Relaxed structures: In3Ga3Al2P8

In In3Ga3Al2P8, one Ga atom in 6 (site 1 of 3) was replaced by Si, Ge or Hg. All runs used one cell of 32 atoms, in which the atoms and the lattice relaxed.

In3Ga3Al2P8 (Pm), relaxed in vdW-DF3-opt1 (Quantum ESPRESSO):
{"group": "Pm", "cell": {"a": 6.898, "b": 3.975, "c": 13.197, "beta": 100.08}, "sites": [["Al", "1a", 0.2489, 0, 0.7524], ["Al", "1a", 0.7534, 0, 0.2479], ["Ga", "1a", 0.0008, 0, 0.9999], ["Ga", "1b", 0.5005, 0.5, 0.9998], ["Ga", "1b", 0.9994, 0.5, 0.5003], ["In", "1a", 0.4966, 0, 0.4994], ["In", "1b", 0.2444, 0.5, 0.2457], ["In", "1b", 0.752, 0.5, 0.7546], ["P", "1a", 0.1735, 0, 0.5667], ["P", "1a", 0.4515, 0, 0.3065], ["P", "1a", 0.6897, 0, 0.0615], ["P", "1a", 0.9552, 0, 0.8202], ["P", "1b", 0.184, 0.5, 0.0526], ["P", "1b", 0.4239, 0.5, 0.815], ["P", "1b", 0.7018, 0.5, 0.5623], ["P", "1b", 0.9245, 0.5, 0.3152]]}

In3Ga3Al2P8 (Pm), relaxed in HSE06 (our DFT code):
{"group": "Pm", "cell": {"a": 6.904, "b": 3.979, "c": 13.22, "beta": 100.07}, "sites": [["Al", "1a", 0.2486, 0, 0.7524], ["Al", "1a", 0.7528, 0, 0.2479], ["Ga", "1a", 0.0009, 0, 0.9998], ["Ga", "1b", 0.5002, 0.5, 0.9997], ["Ga", "1b", 0.9993, 0.5, 0.5004], ["In", "1a", 0.4973, 0, 0.4994], ["In", "1b", 0.2449, 0.5, 0.2458], ["In", "1b", 0.7521, 0.5, 0.7545], ["P", "1a", 0.1741, 0, 0.5666], ["P", "1a", 0.4512, 0, 0.3068], ["P", "1a", 0.6895, 0, 0.0615], ["P", "1a", 0.9547, 0, 0.82], ["P", "1b", 0.184, 0.5, 0.053], ["P", "1b", 0.4241, 0.5, 0.8149], ["P", "1b", 0.7014, 0.5, 0.5624], ["P", "1b", 0.9249, 0.5, 0.315]]}

Si substituting for Ga (site 1 of 3) in In3Ga3Al2P8 (Pm), 1 in 6, spin-polarized, relaxed in r2SCAN (our DFT code):
32
Lattice="0 7.9329 0 -6.9552 -3.9664 -0.0147 4.6644 0 12.9007" pbc="T T T"
Ga -3.472 -1.972 -0.006
Ga -0.032 0 0.005
Ga -3.472 1.972 -0.006
Si -0.003 3.966 0.023
P -5.822 -1.919 0.622
P -5.822 1.919 0.622
P -2.223 3.966 0.733
P -2.298 0 0.777
Al -2.28 0 3.184
In 1.13 2.003 3.16
Al -2.26 3.966 3.17
In 1.13 5.93 3.16
P -4.503 0 3.941
P -4.51 3.966 3.882
P -1.243 1.983 4.054
P -1.243 5.95 4.054
In 2.313 0 6.433
Ga -1.156 -1.982 6.453
Ga -1.156 1.982 6.453
In 2.312 3.966 6.459
P -3.356 -1.982 7.256
P -0.096 0 7.311
P -3.356 1.982 7.256
P -0.092 3.966 7.296
Al 0.01 0 9.729
Al 0.007 3.966 9.698
In 3.489 1.975 9.775
In 3.489 5.958 9.775
P 1.074 1.983 10.505
P 1.074 5.95 10.505
P -2.177 3.966 10.571
P -2.193 0 10.653

Si substituting for Ga (site 1 of 3) in In3Ga3Al2P8 (Pm), 1 in 6, spin-polarized, relaxed in PBEsol (our DFT code):
32
Lattice="0 7.9056 0 -6.9323 -3.9528 -0.015 4.6498 0 12.8522" pbc="T T T"
Ga -3.46 -1.965 -0.002
Ga -0.036 0 0.007
Ga -3.46 1.965 -0.002
Si -0.006 3.953 0.025
P -5.802 -1.916 0.617
P -5.802 1.916 0.617
P -2.222 3.953 0.726
P -2.292 0 0.771
In 1.123 1.997 3.147
In 1.123 5.909 3.147
Al -2.271 0 3.171
Al -2.252 3.953 3.156
P -4.491 0 3.926
P -4.5 3.953 3.868
P -1.239 1.976 4.041
P -1.239 5.929 4.041
Ga -1.15 -1.975 6.43
In 2.304 0 6.409
Ga -1.15 1.975 6.43
In 2.304 3.953 6.436
P -3.346 -1.976 7.229
P -3.346 1.976 7.229
P -0.094 0 7.28
P -0.091 3.953 7.264
Al 0.016 0 9.691
In 3.48 1.969 9.74
Al 0.015 3.953 9.658
In 3.48 5.937 9.74
P 1.076 1.977 10.47
P -2.167 3.953 10.529
P 1.076 5.928 10.47
P -2.183 0 10.61

Si substituting for Ga (site 1 of 3) in In3Ga3Al2P8 (Pm), 1 in 6, spin-polarized, relaxed in r2SCAN+D3(BJ)-ATM (our DFT code):
32
Lattice="0 7.8974 0 -6.9369 -3.9487 -0.0163 4.6551 0 12.85" pbc="T T T"
Ga -3.464 -1.967 -0.003
Ga -0.032 0 0.005
Ga -3.464 1.967 -0.003
Si -0.006 3.949 0.026
P -5.804 -1.911 0.616
P -5.804 1.911 0.616
P -2.218 3.949 0.727
P -2.291 0 0.769
In 1.127 1.993 3.147
In 1.127 5.904 3.147
Al -2.272 0 3.168
Al -2.253 3.949 3.154
P -4.488 0 3.921
P -4.495 3.949 3.866
P -1.239 1.974 4.037
P -1.239 5.923 4.037
Ga -1.152 -1.973 6.426
In 2.305 0 6.408
Ga -1.152 1.973 6.426
In 2.305 3.949 6.433
P -3.345 -1.974 7.227
P -3.345 1.974 7.227
P -0.095 0 7.282
P -0.091 3.949 7.264
Al 0.013 0 9.691
In 3.481 1.968 9.74
Al 0.012 3.949 9.658
In 3.481 5.93 9.74
P 1.074 1.975 10.465
P -2.166 3.949 10.527
P 1.074 5.923 10.465
P -2.181 0 10.612

Ge substituting for Ga (site 1 of 3) in In3Ga3Al2P8 (Pm), 1 in 6, relaxed in r2SCAN (our DFT code):
32
Lattice="0 7.9475 0 -6.9734 -3.9738 -0.0036 4.6558 0 12.9462" pbc="T T T"
Ge -0.016 3.974 0.068
P -5.767 -1.994 0.662
P -5.767 1.994 0.662
P -2.294 0 0.771
P -2.393 3.974 0.786
Al -2.297 0 3.192
In 1.133 1.992 3.185
Al -2.327 3.974 3.206
In 1.133 5.956 3.185
P -4.525 0 3.955
P -4.549 3.974 3.977
P -1.258 1.991 4.061
P -1.258 5.957 4.061
Ga -1.171 -1.987 6.47
In 2.299 0 6.496
Ga -1.171 1.987 6.47
In 2.309 3.974 6.469
P -3.373 -1.981 7.284
P -0.115 0 7.337
P -3.373 1.981 7.284
P -0.1 3.974 7.316
Al -0.004 3.974 9.728
Al -0.006 0 9.754
In 3.496 1.989 9.792
In 3.496 5.958 9.792
P 1.073 1.988 10.537
P 1.073 5.959 10.537
P -2.198 3.974 10.603
P -2.197 0 10.659
Ga 1.171 1.987 12.929
Ga -2.305 3.974 12.929
Ga 1.171 5.961 12.929

Ge substituting for Ga (site 1 of 3) in In3Ga3Al2P8 (Pm), 1 in 6, relaxed in PBEsol (our DFT code):
32
Lattice="0 7.9303 0 -6.9432 -3.9652 -0.0045 4.6374 0 12.9049" pbc="T T T"
Ge -0.018 3.965 0.071
P -5.747 -1.993 0.661
P -5.747 1.993 0.661
P -2.286 0 0.765
P -2.374 3.965 0.778
Al -2.284 0 3.18
In 1.127 1.988 3.177
Al -2.309 3.965 3.195
In 1.127 5.943 3.177
P -4.509 0 3.944
P -4.531 3.965 3.962
P -1.251 1.985 4.05
P -1.251 5.945 4.05
Ga -1.162 -1.982 6.449
Ga -1.162 1.982 6.449
In 2.29 0 6.476
In 2.298 3.965 6.45
P -3.359 -1.976 7.259
P -0.115 0 7.309
P -3.359 1.976 7.259
P -0.1 3.965 7.289
Al 0 0 9.719
Al 0.001 3.965 9.693
In 3.483 1.983 9.759
In 3.483 5.947 9.759
P 1.071 1.984 10.504
P 1.071 5.946 10.504
P -2.19 0 10.624
P -2.187 3.965 10.568
Ga 1.17 -1.976 12.887
Ga 1.17 1.976 12.887
Ga -2.3 3.965 12.89

Ge substituting for Ga (site 1 of 3) in In3Ga3Al2P8 (Pm), 1 in 6, relaxed in r2SCAN+D3(BJ)-ATM (our DFT code):
32
Lattice="0 7.9178 0 -6.9499 -3.9589 -0.0047 4.6422 0 12.8955" pbc="T T T"
Ge -0.018 3.959 0.079
P -5.746 -1.988 0.656
P -5.746 1.988 0.656
P -2.284 0 0.764
P -2.385 3.959 0.78
Al -2.287 0 3.177
In 1.13 1.982 3.172
Al -2.318 3.959 3.191
In 1.13 5.935 3.172
P -4.508 0 3.936
P -1.253 1.983 4.043
P -4.531 3.959 3.963
P -1.253 5.934 4.043
Ga -1.166 -1.979 6.442
Ga -1.166 1.979 6.442
In 2.301 3.959 6.442
In 2.29 0 6.475
P -3.36 -1.973 7.256
P -0.117 0 7.308
P -3.36 1.973 7.256
P -0.099 3.959 7.285
Al -0.007 0 9.717
Al -0.002 3.959 9.688
In 3.486 1.985 9.757
In 3.486 5.933 9.757
P 1.07 1.98 10.494
P 1.07 5.937 10.494
P -2.187 0 10.626
P -2.188 3.959 10.557
Ga 1.17 1.98 12.877
Ga -2.293 3.959 12.875
Ga 1.17 5.938 12.877

Ge substituting for Ga (site 1 of 3) in In3Ga3Al2P8 (Pm), 1 in 6, relaxed in HSE06 (our DFT code):
32
Lattice="0 7.971 0 -6.9507 -3.9855 0.0012 4.6317 0 12.9492" pbc="T T T"
Ge 0.018 3.986 0.083
P -5.757 -2.023 0.672
P -5.757 2.023 0.672
P -2.297 0 0.774
P -2.361 3.986 0.783
Al -2.295 0 3.195
In 1.128 1.991 3.187
Al -2.315 3.986 3.209
In 1.128 5.98 3.187
P -4.524 0 3.957
P -4.536 3.986 3.986
P -1.258 1.994 4.061
P -1.258 5.977 4.061
Ga -1.172 -1.992 6.473
In 2.294 0 6.5
Ga -1.172 1.992 6.473
In 2.3 3.986 6.466
P -3.373 -1.985 7.292
P -0.117 0 7.341
P -3.373 1.985 7.292
P -0.103 3.986 7.319
Al -0.014 3.986 9.732
Al -0.014 0 9.758
In 3.48 1.996 9.794
In 3.48 5.975 9.794
P 1.059 1.996 10.537
P 1.059 5.975 10.537
P -2.205 3.986 10.606
P -2.204 0 10.674
Ga 1.157 1.995 12.927
Ga -2.307 3.986 12.939
Ga 1.157 5.976 12.927

Hg substituting for Ga (site 1 of 3) in In3Ga3Al2P8 (Pm), 1 in 6, relaxed in r2SCAN (our DFT code):
32
Lattice="0 7.9768 0 -6.9489 -3.9884 0.0234 4.5884 0 13.0256" pbc="T T T"
Ga -3.479 2.01 0.015
Ga -6.939 3.988 0.022
Hg -0.049 3.988 0.046
Ga -3.479 5.967 0.015
P -5.747 -2.076 0.733
P -5.747 2.076 0.733
P -2.303 0 0.802
P -2.425 3.988 0.869
Al -2.304 0 3.234
In 1.118 1.979 3.208
In 1.118 5.998 3.208
Al -2.331 3.988 3.26
P -4.538 0 3.998
P -1.265 1.995 4.109
P -4.539 3.988 4.061
P -1.265 5.982 4.109
In 2.271 0 6.528
Ga -1.181 1.995 6.521
In 2.275 3.988 6.496
Ga -1.181 5.982 6.521
P -3.389 -1.995 7.328
P -3.389 1.995 7.328
P -0.12 0 7.371
P -0.123 3.988 7.386
Al -0.03 0 9.787
In 3.445 1.999 9.818
Al -0.043 3.988 9.817
In 3.445 5.978 9.818
P -2.216 0 10.593
P 1.034 1.996 10.626
P 1.034 5.981 10.626
P -2.244 3.988 10.701

Hg substituting for Ga (site 1 of 3) in In3Ga3Al2P8 (Pm), 1 in 6, relaxed in PBEsol (our DFT code):
32
Lattice="0 7.9487 0 -6.9216 -3.9743 0.0215 4.5739 0 12.9831" pbc="T T T"
Ga -3.465 2.003 0.018
Ga -6.914 3.974 0.027
Hg -0.047 3.974 0.045
Ga -3.465 5.946 0.018
P -5.73 -2.06 0.727
P -5.73 2.06 0.727
P -2.296 0 0.796
P -2.407 3.974 0.859
Al -2.291 0 3.22
In 1.115 1.971 3.195
Al -2.314 3.974 3.244
In 1.115 5.978 3.195
P -4.522 0 3.985
P -4.521 3.974 4.045
P -1.256 1.987 4.096
P -1.256 5.961 4.096
In 2.262 0 6.506
Ga -1.172 1.989 6.497
In 2.267 3.974 6.474
Ga -1.172 5.96 6.497
P -3.375 -1.988 7.302
P -0.119 0 7.344
P -3.375 1.988 7.302
P -0.12 3.974 7.359
Al -0.026 0 9.752
In 3.433 1.991 9.785
Al -0.039 3.974 9.782
In 3.433 5.958 9.785
P -2.21 0 10.566
P 1.034 1.988 10.595
P 1.034 5.961 10.595
P -2.235 3.974 10.667

Hg substituting for Ga (site 1 of 3) in In3Ga3Al2P8 (Pm), 1 in 6, relaxed in vdW-DF3-opt1 (Quantum ESPRESSO):
32
Lattice="0 7.9694 0 -6.9441 -3.9847 0.0233 4.5854 0 13.0139" pbc="T T T"
Ga -3.476 2.008 0.017
Ga -6.936 3.985 0.025
Hg -0.055 3.985 0.048
Ga -3.476 5.962 0.017
P -5.745 -2.071 0.732
P -5.745 2.071 0.732
P -2.302 0 0.802
P -2.424 3.985 0.87
Al -2.299 0 3.229
In 1.118 1.975 3.205
In 1.118 5.994 3.205
Al -2.325 3.985 3.257
P -4.534 0 3.993
P -1.264 1.993 4.103
P -4.533 3.985 4.059
P -1.264 5.977 4.103
In 2.266 0 6.523
Ga -1.177 1.994 6.513
In 2.272 3.985 6.489
Ga -1.177 5.976 6.513
P -3.387 -1.993 7.32
P -3.387 1.993 7.32
P -0.12 0 7.366
P -0.122 3.985 7.381
Al -0.027 0 9.777
In 3.441 1.997 9.808
Al -0.041 3.985 9.807
In 3.441 5.972 9.808
P -2.213 0 10.585
P 1.033 1.994 10.617
P 1.033 5.976 10.617
P -2.242 3.985 10.69

Hg substituting for Ga (site 1 of 3) in In3Ga3Al2P8 (Pm), 1 in 6, relaxed in r2SCAN+D3(BJ)-ATM (our DFT code):
32
Lattice="0 7.9463 0 -6.9258 -3.9731 0.0236 4.5727 0 12.9784" pbc="T T T"
Ga -3.467 2.001 0.015
Ga -6.918 3.973 0.023
Hg -0.051 3.973 0.049
Ga -3.467 5.945 0.015
P -5.727 -2.068 0.729
P -5.727 2.068 0.729
P -2.295 0 0.798
P -2.419 3.973 0.865
Al -2.295 0 3.221
In 1.113 1.971 3.196
Al -2.321 3.973 3.247
In 1.113 5.975 3.196
P -4.521 0 3.983
P -4.523 3.973 4.046
P -1.261 1.987 4.094
P -1.261 5.959 4.094
In 2.261 0 6.505
Ga -1.176 1.988 6.497
In 2.265 3.973 6.472
Ga -1.176 5.959 6.497
P -3.377 -1.987 7.301
P -0.121 0 7.345
P -3.377 1.987 7.301
P -0.124 3.973 7.359
Al -0.029 0 9.751
In 3.432 1.991 9.783
Al -0.043 3.973 9.781
In 3.432 5.955 9.783
P -2.208 0 10.557
P 1.03 1.988 10.589
P 1.03 5.958 10.589
P -2.236 3.973 10.663

Hg substituting for Ga (site 1 of 3) in In3Ga3Al2P8 (Pm), 1 in 6, relaxed in HSE06 (our DFT code):
32
Lattice="0 7.9917 0 -6.9362 -3.9958 0.0369 4.5547 0 13.0261" pbc="T T T"
Ga -3.48 2.009 0.018
Ga -6.933 3.996 0.036
Hg -0.075 3.996 0.044
Ga -3.48 5.982 0.018
P -5.745 -2.079 0.743
P -5.745 2.079 0.743
P -2.306 0 0.808
P -2.428 3.996 0.887
Al -2.317 0 3.239
In 1.1 1.987 3.206
In 1.1 6.005 3.206
Al -2.351 3.996 3.274
P -4.548 0 4.014
P -1.28 1.999 4.111
P -4.559 3.996 4.074
P -1.28 5.993 4.111
In 2.263 0 6.531
Ga -1.188 1.999 6.528
In 2.264 3.996 6.497
Ga -1.188 5.993 6.528
P -3.396 -1.996 7.344
P -3.396 1.996 7.344
P -0.123 0 7.373
P -0.129 3.996 7.39
Al -0.03 0 9.786
Al -0.054 3.996 9.82
In -3.498 -1.99 9.858
In -3.498 1.99 9.858
P -2.206 0 10.612
P 1.027 2.002 10.628
P 1.027 5.99 10.628
P -2.253 3.996 10.709
